Relaxed structures from a DFT study of interstitial Pd in Ga2O3 (C2/m)

They can include metastable forms and reference structures, such as a clean host or a free molecule. Learned potentials proposed many of the starting structures, and made any amorphous part.

A periodic cell (Ga32O48Pd), relaxed in HSE06:
81
Lattice="7.5168 1.5199 -5.6385 -6.1282 7.5993 -0.0024 4.7396 7.5993 5.6432" pbc="T T T"
O 3.423 6.087 -5.281
Ga 5.265 3.011 -4.612
Ga 5.271 6.087 -4.601
O 7.158 2.99 -4.35
O 1.095 7.607 -4.296
Ga 2.069 6.086 -3.999
Ga 2.092 9.132 -3.965
O 4.928 1.486 -3.475
O 4.992 4.553 -3.462
O 4.945 7.607 -3.45
Pd 3.773 11.375 -2.864
O 2.587 3.032 -2.251
O 8.223 4.613 -2.218
O 2.545 6.076 -2.231
O 8.682 7.569 -2.22
O 2.448 9.066 -2.166
Ga 5.482 4.551 -1.7
Ga -0.73 6.042 -1.698
Ga 5.372 7.606 -1.676
Ga -0.743 9.074 -1.711
Ga 5.575 10.61 -1.488
O 0.283 4.544 -1.425
O 0.246 7.56 -1.418
O 0.224 10.578 -1.367
O 6.351 6.114 -1.33
O 6.451 9.046 -1.303
O 6.467 12.189 -1.319
Ga 2.192 1.531 -1.07
Ga 2.212 4.553 -1.106
Ga 8.356 9.093 -1.073
Ga 8.264 6.107 -1.017
Ga 2.145 7.56 -1.026
Ga 2.098 10.574 -0.959
O 4.111 4.564 -0.418
O -2.062 6.075 -0.39
O 4.059 7.61 -0.361
O -2.053 9.122 -0.384
O 10.206 9.098 -0.392
O 4.068 13.645 -0.407
O 4.111 10.592 -0.265
O 1.987 3.074 0.231
O 2.053 6.055 0.327
O 8.154 10.633 0.343
O 2.036 12.142 0.347
O -4.083 7.614 0.37
O 8.174 7.584 0.354
O 1.994 9.101 0.384
Ga -2.115 10.693 0.924
Ga 3.966 6.111 0.993
Ga -2.147 7.546 0.98
Ga 3.919 12.134 1.038
Ga 3.936 15.175 1.014
Ga 3.896 9.115 1.074
O -0.34 4.61 1.284
O -0.231 7.535 1.278
O -0.241 10.69 1.322
O 5.866 6.108 1.375
O 5.825 9.124 1.395
O 5.827 12.157 1.373
Ga 0.532 3.045 1.463
Ga 0.746 6.049 1.643
Ga 6.822 10.641 1.647
Ga 6.843 7.625 1.662
Ga 0.613 9.108 1.663
Ga 0.724 12.193 1.672
O 3.665 4.607 2.133
O 3.565 7.592 2.196
O -2.059 9.022 2.186
O 3.524 10.635 2.221
O 3.564 13.66 2.167
O 1.11 9.107 3.425
O 1.178 12.176 3.438
O 1.159 15.202 3.439
Ga -2.106 12.129 3.93
Ga 4.044 7.578 3.964
Ga 4.03 10.624 3.965
O 5.024 9.106 4.239
O -1.112 13.656 4.257
Ga 0.843 10.649 4.575
Ga 0.785 13.685 4.592
O 2.694 10.629 5.266

A periodic cell (Ga32O48Pd, charge +4), relaxed in DD-RSH-CAM:
81
Lattice="7.5168 1.5199 -5.6385 -6.1282 7.5993 -0.0024 4.7396 7.5993 5.6432" pbc="T T T"
O 3.424 6.071 -5.253
Ga 5.364 3.063 -4.649
Ga 5.322 6.056 -4.555
O 7.274 3.054 -4.319
O 1.122 7.58 -4.279
Ga 2.059 6.049 -3.981
Ga 8.152 4.616 -3.943
Ga 2.024 9.109 -3.899
O 5.048 1.513 -3.553
O 5.071 4.511 -3.399
O 4.994 7.567 -3.414
O 2.667 2.863 -2.161
O 2.537 6.026 -2.213
O 8.589 7.65 -2.218
O 2.6 9.114 -2.177
O 2.538 12.193 -2.206
Ga 4.032 1.508 -2.142
Ga 5.507 7.545 -1.674
Ga 5.508 10.651 -1.721
Ga 5.476 4.478 -1.61
Ga -0.651 6.143 -1.614
O 0.326 4.566 -1.408
O 6.429 6.023 -1.318
O 0.357 7.662 -1.261
O 6.386 9.107 -1.298
O 0.364 10.562 -1.269
O 6.409 12.181 -1.34
Ga 8.338 6.105 -1.062
Ga 2.274 7.55 -1.129
Ga 2.283 10.689 -1.109
Ga 2.213 4.587 -0.987
Ga 8.295 9.098 -0.968
Ga 1.827 1.517 -0.764
O 4.071 4.536 -0.356
O -2.062 6.098 -0.379
O 4.135 7.6 -0.354
O 10.212 9.102 -0.387
O 4.138 10.62 -0.364
O 4.108 13.69 -0.366
O -1.901 9.119 -0.318
Pd 0.012 9.12 0.008
O 1.92 9.121 0.338
O 2.008 3.04 0.376
O 2.073 6.104 0.377
O -4.124 7.62 0.382
O 8.192 7.565 0.369
O 8.187 10.658 0.414
O 2.077 12.144 0.397
Ga 4.315 9.124 0.786
Ga 3.929 6.053 1.008
Ga 3.909 12.213 1.034
Ga 3.981 15.169 0.998
Ga -2.268 7.551 1.128
Ga -2.259 10.691 1.148
O -0.286 4.618 1.339
O -0.349 7.68 1.288
O -0.342 10.576 1.279
O 5.816 6.074 1.429
O 5.8 12.106 1.446
O 5.979 9.089 1.46
Ga 0.667 6.163 1.631
Ga 0.666 12.097 1.632
Ga 6.889 7.515 1.664
Ga 6.874 10.664 1.682
O 3.606 4.615 2.234
O 3.476 7.778 2.183
O -2.584 9.126 2.195
Ga 2.11 9.133 2.164
O 3.471 10.486 2.201
O 3.648 13.701 2.241
O 1.105 12.139 3.421
O 1.283 15.353 3.461
O 1.095 9.127 3.575
Ga 4.007 7.577 3.983
Ga 3.992 10.725 4
Ga -2.045 12.191 4
O 4.902 9.151 4.205
O -1.046 13.734 4.216
Ga 0.845 13.627 4.628
Ga 0.773 10.671 4.665
O 2.69 10.676 5.296

A periodic cell (Ga32O48Pd, charge +3, net moment 1 μB), relaxed in DD-RSH-CAM:
81
Lattice="7.5168 1.5199 -5.6385 -6.1282 7.5993 -0.0024 4.7396 7.5993 5.6432" pbc="T T T"
O 3.426 6.061 -5.254
Ga 5.358 3.064 -4.635
Ga 5.317 6.056 -4.56
O 7.266 3.053 -4.289
O 1.111 7.574 -4.268
Ga 2.066 6.051 -3.978
Ga 8.138 4.624 -3.921
Ga 2.011 9.101 -3.881
O 5.038 1.512 -3.545
O 5.067 4.516 -3.397
O 4.981 7.562 -3.424
Ga 3.987 1.506 -2.157
O 2.648 2.888 -2.207
O 2.548 6.029 -2.215
O 8.593 7.645 -2.22
O 2.615 9.112 -2.173
O 2.552 12.199 -2.195
Ga 5.523 7.537 -1.696
Ga 5.52 10.659 -1.739
Ga 5.489 4.467 -1.607
Ga -0.639 6.152 -1.615
O 0.335 4.576 -1.4
O 6.421 12.187 -1.351
O 6.443 6.018 -1.33
O 0.38 7.641 -1.269
O 6.394 9.108 -1.328
O 0.391 10.581 -1.271
Ga 8.343 6.105 -1.056
Ga 2.275 7.552 -1.114
Ga 2.288 10.685 -1.095
Ga 2.218 4.589 -0.998
Ga 8.302 9.097 -0.982
Ga 1.906 1.522 -0.678
O 4.067 4.532 -0.366
O -2.067 6.094 -0.392
O 4.168 7.548 -0.382
O 10.222 9.109 -0.376
O 4.174 10.675 -0.387
O 4.106 13.7 -0.366
O -2.17 9.115 -0.334
Pd 0.004 9.12 0.01
O 1.975 3.092 0.403
O 2.076 6.109 0.387
O -4.159 7.565 0.406
O 8.182 7.576 0.365
O 2.183 9.125 0.353
O 8.178 10.651 0.401
O 2.082 12.146 0.411
Ga 4.237 9.119 0.698
Ga 3.925 6.052 1.019
Ga 3.973 15.166 1.005
Ga -2.272 7.556 1.113
Ga -2.26 10.687 1.132
Ga 3.907 12.209 1.051
O -0.375 7.658 1.29
O -0.364 10.6 1.288
O -0.3 4.622 1.351
O 5.808 6.065 1.421
O 5.916 9.092 1.407
O 5.797 12.12 1.436
Ga 0.655 6.172 1.629
Ga 6.847 7.529 1.638
Ga 0.654 12.09 1.635
Ga 6.836 10.652 1.655
O 3.595 4.611 2.235
O 3.494 7.754 2.228
O -2.601 9.129 2.192
Ga 2.156 9.135 2.179
O 3.49 10.515 2.246
O 3.647 13.702 2.243
O 1.108 12.138 3.42
O 1.264 15.325 3.416
O 1.105 9.129 3.567
Ga 4.046 7.588 4.009
Ga 4.035 10.712 4.027
Ga -2.051 12.19 3.996
O -1.043 13.72 4.226
O 4.966 9.149 4.257
Ga 0.847 13.631 4.612
Ga 0.781 10.674 4.657
O 2.701 10.664 5.3

A periodic cell (Ga32O48Pd, charge +2), relaxed in DD-RSH-CAM:
81
Lattice="7.5168 1.5199 -5.6385 -6.1282 7.5993 -0.0024 4.7396 7.5993 5.6432" pbc="T T T"
O 3.482 6.141 -5.255
Ga 5.373 5.964 -4.787
Ga 5.244 3.02 -4.612
O 7.122 3.033 -4.41
O 1.024 7.467 -4.382
Ga 1.845 9.045 -4.227
Ga 2.112 6.04 -3.994
O 5.005 1.492 -3.467
O 4.977 4.61 -3.5
O 4.767 8.169 -3.258
Pd 3.748 9.896 -2.836
O 2.723 11.624 -2.409
O 2.134 8.988 -2.296
O 2.55 3.026 -2.189
O 2.498 6.053 -2.211
O 8.653 7.566 -2.177
Ga 5.366 4.624 -1.717
Ga -0.712 6.037 -1.698
Ga -0.717 9.108 -1.698
Ga 5.451 7.696 -1.606
O 6.41 6.127 -1.467
O 0.272 4.536 -1.353
O 0.174 10.684 -1.419
Ga 5.659 10.733 -1.448
O 0.206 7.565 -1.349
O 6.508 9.146 -1.264
O 6.479 12.312 -1.292
Ga 2.179 1.508 -1.052
Ga 2.188 4.539 -1.053
Ga 8.386 9.155 -1.062
Ga 2.123 7.524 -1.038
Ga 8.258 6.209 -0.893
Ga 1.982 10.647 -0.926
O 4.078 4.593 -0.388
O 4.047 7.641 -0.397
O 10.198 9.111 -0.402
O 4.021 13.636 -0.421
O -2 6.058 -0.3
O -2.027 9.093 -0.349
O 4.166 10.659 -0.3
O -4.179 7.6 0.263
O 2.009 9.165 0.314
O 1.983 12.199 0.263
O 2.065 3.02 0.363
O 2.033 6.068 0.353
O 8.16 7.611 0.411
O 8.172 10.666 0.371
Ga -2.005 7.611 0.891
Ga 3.924 6.122 1.018
Ga 3.934 9.151 1.016
Ga -2.139 10.737 1
Ga 3.966 12.138 1.008
Ga 3.88 15.152 1.055
O 5.84 6.124 1.317
O -0.223 10.694 1.313
O -0.299 4.533 1.429
O -0.196 7.574 1.383
O 5.834 9.133 1.394
O 5.86 12.134 1.383
Ga 0.66 2.965 1.571
Ga 0.744 6.037 1.68
Ga 6.801 7.629 1.699
Ga 0.698 9.149 1.661
Ga 6.844 10.628 1.685
Ga 0.695 12.223 1.661
O 3.615 4.609 2.176
O 3.563 7.635 2.155
O 3.542 10.655 2.169
O 3.572 13.622 2.177
O -2.154 9.277 2.262
O 1.107 9.165 3.431
O 1.152 12.235 3.428
O 1.183 15.203 3.437
Ga 4.01 7.63 3.924
Ga 4.054 10.629 3.907
Ga -2.126 12.218 3.956
O 5.02 9.125 4.215
O -1.134 13.724 4.224
Ga 0.844 10.704 4.549
Ga 0.76 13.718 4.597
O 2.694 10.645 5.193

A periodic cell (Ga32O48Pd, charge +1, net moment 1 μB), relaxed in DD-RSH-CAM:
81
Lattice="7.5168 1.5199 -5.6385 -6.1282 7.5993 -0.0024 4.7396 7.5993 5.6432" pbc="T T T"
O 3.444 6.127 -5.266
Ga 5.258 3.068 -4.621
Ga 5.316 6.11 -4.612
O 7.146 3.074 -4.357
O 1.022 7.5 -4.375
Ga 1.833 9.076 -4.178
Ga 8.175 4.548 -4.008
Ga 2.083 6.051 -4.001
O 5.022 1.508 -3.485
O 4.961 4.6 -3.466
O 5.046 7.691 -3.461
Pd 3.75 9.888 -2.837
O 2.527 3.036 -2.183
O 2.48 6.074 -2.219
O 8.667 7.579 -2.207
O 2.065 9.041 -2.242
O 2.454 12.087 -2.215
Ga 5.378 4.602 -1.695
Ga -0.724 6.037 -1.708
Ga 5.454 7.632 -1.666
Ga -0.7 9.099 -1.711
Ga 5.667 10.702 -1.498
O 0.276 4.543 -1.373
O 6.401 6.092 -1.397
O 0.17 10.667 -1.372
O 0.204 7.554 -1.344
O 6.484 9.106 -1.316
O 6.479 12.278 -1.301
Ga 2.179 4.556 -1.051
Ga 8.312 6.069 -1.061
Ga 8.372 9.112 -1.052
Ga 2.183 1.519 -1.038
Ga 2.114 7.549 -1.027
Ga 2.004 10.671 -0.933
O 4.065 4.588 -0.381
O -2.043 6.089 -0.382
O 4.049 7.642 -0.433
O -2.036 9.099 -0.379
O 10.211 9.127 -0.404
O 4.127 10.653 -0.377
O 4.057 13.652 -0.41
O 2.047 6.072 0.346
O -4.143 7.606 0.34
O 2.02 9.16 0.341
O 2.026 12.169 0.345
O 2.063 3.018 0.399
O 8.164 7.59 0.358
O 8.158 10.653 0.374
Ga -2.021 7.588 0.896
Ga 3.933 6.103 1.016
Ga 3.929 9.141 1.003
Ga -2.13 10.71 0.99
Ga 3.939 12.147 1.015
Ga 3.869 15.159 1.011
O 5.837 6.117 1.338
O -0.186 7.592 1.334
O -0.219 10.705 1.306
O -0.29 4.568 1.362
O 5.836 9.133 1.364
O 5.841 12.136 1.369
Ga 0.734 6.058 1.66
Ga 6.818 7.624 1.655
Ga 0.685 9.16 1.674
Ga 6.828 10.634 1.687
Ga 0.707 12.222 1.67
O 3.585 7.623 2.149
O 3.632 4.586 2.184
O -2.082 9.217 2.204
O 3.587 10.64 2.178
O 3.576 13.644 2.17
O 1.09 9.151 3.45
O 1.148 12.214 3.436
O 1.137 15.218 3.427
Ga 4.024 7.625 3.921
Ga 4.034 10.635 3.953
Ga -2.099 12.208 3.964
O 5.015 9.126 4.244
O -1.118 13.722 4.237
Ga 0.855 10.699 4.595
Ga 0.785 13.71 4.59
O 2.688 10.669 5.25

A periodic cell (Ga32O48Pd), relaxed in DD-RSH-CAM:
81
Lattice="7.5168 1.5199 -5.6385 -6.1282 7.5993 -0.0024 4.7396 7.5993 5.6432" pbc="T T T"
O 3.429 6.087 -5.269
Ga 5.274 3.013 -4.622
Ga 5.279 6.087 -4.61
O 7.164 2.996 -4.352
O 1.1 7.606 -4.302
Ga 2.061 6.082 -4
Ga 2.083 9.132 -3.968
O 4.971 1.489 -3.479
O 5.033 4.554 -3.467
O 4.992 7.604 -3.45
Pd 3.769 11.378 -2.859
O 2.543 3.032 -2.246
O 8.219 4.611 -2.203
O 2.501 6.072 -2.227
O 8.637 7.573 -2.222
O 2.407 9.069 -2.164
Ga 5.478 4.554 -1.698
Ga -0.723 6.047 -1.698
Ga 5.383 7.604 -1.67
Ga -0.736 9.078 -1.709
Ga 5.568 10.615 -1.507
O 0.27 4.546 -1.412
O 0.239 7.565 -1.403
O 0.217 10.586 -1.357
O 6.352 6.109 -1.327
O 6.443 9.055 -1.304
O 6.463 12.184 -1.317
Ga 2.184 1.533 -1.063
Ga 2.198 4.551 -1.098
Ga 8.348 9.092 -1.064
Ga 8.264 6.107 -1.013
Ga 2.143 7.559 -1.027
Ga 2.091 10.574 -0.954
O 4.101 4.559 -0.421
O -2.066 6.078 -0.4
O 4.055 7.604 -0.371
O -2.058 9.127 -0.394
O 10.198 9.097 -0.404
O 4.064 13.649 -0.418
O 4.11 10.587 -0.27
O 1.99 3.077 0.238
O 2.059 6.059 0.336
O -4.078 7.611 0.381
O 8.178 7.582 0.364
O 2.005 9.104 0.387
O 8.162 10.631 0.358
O 2.039 12.139 0.356
Ga -2.106 10.694 0.917
Ga 3.968 6.11 0.994
Ga -2.146 7.547 0.976
Ga 3.927 12.131 1.029
Ga 3.94 15.175 1.008
Ga 3.909 9.116 1.066
O -0.332 4.602 1.281
O -0.232 7.542 1.277
O -0.234 10.682 1.313
O 5.873 6.102 1.362
O 5.838 9.12 1.381
O 5.834 12.155 1.359
Ga 0.539 3.043 1.48
Ga 0.734 6.052 1.635
Ga 6.816 10.64 1.647
Ga 6.835 7.62 1.661
Ga 0.618 9.106 1.662
Ga 0.718 12.188 1.67
O 3.706 4.601 2.131
O 3.609 7.594 2.193
O -2.061 9.029 2.167
O 3.567 10.634 2.215
O 3.603 13.659 2.162
O 1.071 9.105 3.431
O 1.136 12.173 3.443
O 1.119 15.203 3.443
Ga -2.097 12.128 3.932
Ga 4.051 7.581 3.966
Ga 4.036 10.625 3.964
O 5.016 9.108 4.252
O -1.117 13.656 4.265
Ga 0.836 10.647 4.586
Ga 0.781 13.686 4.598
O 2.688 10.631 5.251

A periodic cell (Ga32O48Pd, charge +3, atomic moments summing to 1 μB), relaxed in r2SCAN:
81
Lattice="7.5168 1.5199 -5.6385 -6.1282 7.5993 -0.0024 4.7396 7.5993 5.6432" pbc="T T T"
O 3.435 6.06 -5.285
Ga 5.61 3.045 -4.916
Ga 5.277 6.11 -4.615
O 7.295 3.018 -4.204
O 1.047 7.59 -4.228
Ga 8.235 4.579 -3.979
Ga 2.041 6.017 -4.024
Ga 2.11 9.052 -3.991
O 4.825 1.659 -3.457
Ga 3.432 3.043 -3.531
O 4.818 4.429 -3.446
O 4.96 7.604 -3.411
O 2.546 6.075 -2.245
O 8.723 7.542 -2.236
O 2.682 9.252 -2.211
O 2.678 12.022 -2.198
O 2.444 3.047 -2.096
Ga 4.07 10.637 -2.126
Ga 5.391 4.631 -1.667
Ga -0.69 6.116 -1.664
Ga -0.734 9.102 -1.675
Ga 5.465 7.663 -1.632
Ga 5.459 13.592 -1.637
O 0.337 7.647 -1.452
O 0.206 10.664 -1.452
O 0.285 4.599 -1.364
O 6.457 6.09 -1.427
O 6.489 12.082 -1.357
O 6.483 9.177 -1.346
Ga 8.401 9.072 -1.138
Ga 2.154 1.492 -0.99
Ga 2.163 4.607 -1.012
Ga 8.347 6.094 -1.023
Ga 2.226 7.57 -1.043
Ga 1.892 10.634 -0.742
O 4.078 4.586 -0.362
O -2.032 6.088 -0.367
O 4.068 7.621 -0.372
O -2.051 9.109 -0.388
O 10.285 9.066 -0.378
O 4.076 13.648 -0.36
O 3.952 10.643 -0.297
Pd 6.121 10.639 -0.006
O -4.09 7.576 0.346
O 8.17 7.63 0.348
O 8.292 10.637 0.284
O 2.035 3.053 0.372
O 2.02 6.074 0.352
O 1.947 9.071 0.372
O 1.959 12.211 0.366
Ga -2.176 7.555 0.996
Ga -2.169 10.67 0.974
Ga 3.899 15.184 1.011
Ga 3.904 6.066 1.062
Ga 3.837 9.077 1.117
Ga 3.844 12.207 1.126
O -0.298 7.562 1.347
O 5.755 9.196 1.344
O -0.267 10.662 1.317
O 5.763 12.102 1.334
O -0.352 4.516 1.437
O 5.8 6.145 1.357
Ga 0.678 6.046 1.648
Ga 6.786 7.686 1.624
Ga 0.606 9.101 1.734
Ga 0.627 12.227 1.691
O -2.458 9.115 2.079
O 3.595 4.52 2.219
O 3.512 7.562 2.213
O 3.462 10.647 2.194
O 3.522 13.737 2.224
O 1.265 9.113 3.432
O 1.214 12.2 3.414
O 1.128 15.239 3.409
Ga 4.101 7.533 3.935
Ga 4.119 10.659 3.892
O 4.993 9.098 4.309
O -1.074 13.615 4.269
Ga 0.891 10.684 4.509
Ga 0.821 13.695 4.568
O 2.779 10.687 5.253

A periodic cell (Ga32O48Pd, charge +1, atomic moments summing to 1 μB), relaxed in r2SCAN:
81
Lattice="7.5168 1.5199 -5.6385 -6.1282 7.5993 -0.0024 4.7396 7.5993 5.6432" pbc="T T T"
O 3.419 6.095 -5.297
Ga 5.245 3.008 -4.612
Ga 5.256 6.098 -4.613
O 7.136 2.982 -4.345
O 1.081 7.586 -4.288
Ga 2.083 6.072 -3.993
Ga 2.064 9.111 -4.005
O 4.897 1.48 -3.475
O 4.956 4.56 -3.47
O 4.918 7.617 -3.452
Pd 3.748 11.389 -2.834
O 2.599 3.035 -2.213
O 8.18 4.626 -2.237
O 2.575 6.084 -2.223
O 8.713 7.562 -2.22
O 2.519 9.173 -2.211
Ga 5.439 4.567 -1.707
Ga -0.707 6.048 -1.698
Ga 5.365 7.602 -1.683
Ga -0.76 9.062 -1.718
Ga 5.642 10.603 -1.478
O 0.295 4.533 -1.419
O 0.288 7.577 -1.432
O 0.183 10.586 -1.367
O 6.343 6.11 -1.319
O 6.478 9.021 -1.314
O 6.493 12.196 -1.327
Ga 2.185 1.522 -1.053
Ga 2.203 4.557 -1.077
Ga 2.184 7.587 -1.056
Ga 8.374 9.081 -1.06
Ga 8.254 6.119 -1.016
Ga 2.027 10.598 -0.926
O 4.105 4.56 -0.381
O -2.045 6.086 -0.389
O 4.055 7.615 -0.363
O -2.047 9.116 -0.365
O 10.212 9.085 -0.375
O 4.063 13.632 -0.406
O 4.116 10.614 -0.337
O 1.997 3.044 0.305
O 2.058 6.042 0.33
O 2.008 9.099 0.349
O 8.144 10.627 0.34
O 2.032 12.144 0.332
O -4.076 7.627 0.371
O 8.159 7.574 0.357
Ga -2.044 10.661 0.895
Ga 3.929 6.07 1.024
Ga -2.138 7.543 0.984
Ga 3.91 9.099 1.043
Ga 3.929 12.138 1.022
Ga 3.92 15.168 1.02
O -0.364 4.637 1.281
O -0.228 7.551 1.289
O -0.199 10.674 1.333
Ga 0.472 3.055 1.442
O 5.825 6.084 1.401
O 5.818 9.125 1.385
O 5.83 12.146 1.373
Ga 0.747 6.057 1.65
Ga 6.822 7.612 1.666
Ga 0.675 9.095 1.676
Ga 6.833 10.634 1.675
Ga 0.744 12.199 1.685
O 3.592 4.486 2.179
O 3.539 7.574 2.191
O -2.07 9.035 2.206
O 3.514 10.624 2.178
O 3.55 13.653 2.171
O 1.155 9.101 3.438
O 1.218 12.178 3.443
O 1.176 15.207 3.437
Ga 4.018 10.625 3.933
Ga 4.032 7.589 3.96
Ga -2.079 12.148 3.97
O 5.023 9.114 4.238
O -1.094 13.673 4.253
Ga 0.866 10.65 4.581
Ga 0.808 13.69 4.586
O 2.708 10.63 5.27
